Nb3MoS5Se3 (Pm)

Nb3MoS5Se3 was modelled from W3MoS5Se3 (Pm; itself made from WS2 by substitution) by replacing W by Nb.

The geometry is from PBE+D3(BJ) (GPAW, 500 eV cutoff) under symmetry constraints.

Computing times, on virtual CPUs of a shared server
Method | k-points | One run
PBE+D3(BJ) (GPAW) | 5×9×3 | 2.1 min on 8 CPUs
LAK (VASP) | 5×9×3 | not given
One run is the wall time to compute the 12-atom cell from scratch, at fixed geometry with those k-points, plus any analysis of its bands, orbitals and charges, which differs between methods.

The density of states is a broadened average over interpolated bands, and can be 20% or more from the value at the Fermi level itself. The orbitals' densities at the program's own Fermi level add up to more than the PBE+D3(BJ) density of states. Two such values in three are over 10% too low, and some by half. The formation energy's elemental references include the S8 molecule.

The crystal is monoclinic, Pm (No. 6), with a = 5.733 Å, b = 3.309 Å, c = 12.144 Å, β = 90.2°. Its sites are S 1a (0.167, 0, 0.8791), 1a (0.165, 0, 0.6232), 1b (0.668, 1/2, 0.8803), 1a (0.827, 0, 0.1213), 1b (0.666, 1/2, 0.6229); Se 1b (0.338, 1/2, 0.3846), 1b (0.339, 1/2, 0.1072), 1a (0.830, 0, 0.3875); Mo 1b (0.672, 1/2, 0.2463); Nb 1b (0.334, 1/2, 0.7509), 1a (0.161, 0, 0.2452), 1a (0.832, 0, 0.7516).

Property | PBE+D3(BJ)
Formation energy (eV/atom) | −1.011
Volume per atom (Å³) | 19.20
Density of states within 0.4 eV of E_F (states/eV per atom) | 0.61

It has no band gap in PBE+D3(BJ). The tight-binding model GFN1-xTB has no result, as it relaxes the crystal to another structure.